Computed properties of SnGe3Si8 (P1)

SnGe3Si8 was modelled from GeSi2 (C2/m; itself made from Si by substitution) by replacing 25% of the Ge by Sn in an ordered pattern.

We optimised the atoms and lattice with plane-wave PBEsol. We then ran r2SCAN on the result. For comparison we relaxed it with the machine-learned potential PET-OMat-S.

Computing times, on virtual CPUs of a shared Intel Xeon (Granite Rapids) server
Method | k-points | One run
PBEsol | 5×5×4 | 3.8 min on 1 CPU
r2SCAN | 5×5×4 | 2.9 min on 1 CPU
PET-OMat-S | n/a | under 1 s on 1 CPU
One run is the wall time to compute the 12-atom cell from scratch, at fixed geometry with those k-points, plus any analysis of its bands, orbitals and charges, which differs between methods.

The crystal is triclinic, P1 (No. 1), with a = 6.822 Å, b = 6.828 Å, c = 6.831 Å, α = 99.6°, β = 99.5°, γ = 119.9°. Its sites are Si (0.527, 0.355, 0.060), (0.023, 0.858, 0.559), (0.813, 0.315, 0.934), (0.310, 0.833, 0.431), (0.185, 0.686, 0.065), (0.688, 0.183, 0.564), (0.480, 0.647, 0.959), (0.958, 0.125, 0.435); Sn (0.351, 0.522, 0.564); Ge (0.849, 0.021, 0.064), (0.667, 0.475, 0.431), (0.149, 0.979, 0.934).

At 0 K, PBEsol finds no imaginary vibration at the zone centre. In PBEsol it is unstable against its elements.

Band gap (eV): PBEsol gives 0.36, r2SCAN gives 0.64
Formation energy (eV/atom): PBEsol gives 0.038, PET-OMat-S gives 0.044
Volume per atom (Å³): PBEsol gives 21.66, PET-OMat-S gives 22.23
Bulk modulus (GPa): PET-OMat-S gives 74
Harmonic-mean hole mass (m_e): PBEsol gives 0.17, r2SCAN gives 0.18

In PBEsol the gap is indirect; the valence edge is mainly Si p and Ge p.